Orthorhombic TaTiRu2Rh2Co2 from first principles

This crystal was built from TaRuRhCo (Pmmm; itself made from TaRu3 by substitution) by making a 1 + 1 superlattice of Ta and Ti (001) planes ({100} on the underlying tetragonal axes).

Method
The geometry is from PBEsol (VASP, 450 eV cutoff) under symmetry constraints. Single-point runs followed with rSCAN (VASP). Values from the machine-learned potential SevenNet-0 follow a separate relaxation.

Computing times, on virtual CPUs of a shared server
Method | k-points | One run
PBEsol (VASP) | 9×9×5 | 91 s on 4 CPUs
rSCAN (VASP) | 9×9×5 | 4.5 min on 4 CPUs
SevenNet-0 | n/a | under 1 s on 1 CPU
One run is the wall time to compute the 8-atom cell from scratch, at fixed geometry with those k-points, plus any analysis of its bands, orbitals and charges, which differs between methods.

The density of states is a broadened average over interpolated bands, and can be 20% or more from the value at the Fermi level itself. The properties listed below are for a state with no moment on Co.

Structure
The crystal is orthorhombic (Pmmm). Its primitive cell in extended XYZ format, in Å:
8
Lattice="3.6939 0 0 0 3.7796 0 0 0 7.5338" pbc="T T T"
Co 1.847 0 0.02
Co 1.847 0 3.747
Ru 0 0 1.883
Ru 0 0 5.65
Rh 0 1.89 0.029
Rh 0 1.89 3.738
Ti 1.847 1.89 1.883
Ta 1.847 1.89 5.65

Stability
At 0 K, SevenNet-0 finds no imaginary vibration in a supercell of 32 atoms.

Properties
Property | PBEsol | SevenNet-0 | rSCAN
Formation energy (eV/atom) | −0.346 | −0.349 | n/a
Volume per atom (Å³) | 13.15 | 13.75 | n/a
Bulk modulus (GPa) | n/a | 236 | n/a
Density of states within 0.4 eV of E_F (states/eV per atom) | 1.05 | n/a | 0.95

It has no band gap in PBEsol, and the states at the Fermi level are mainly Co d and Ru d.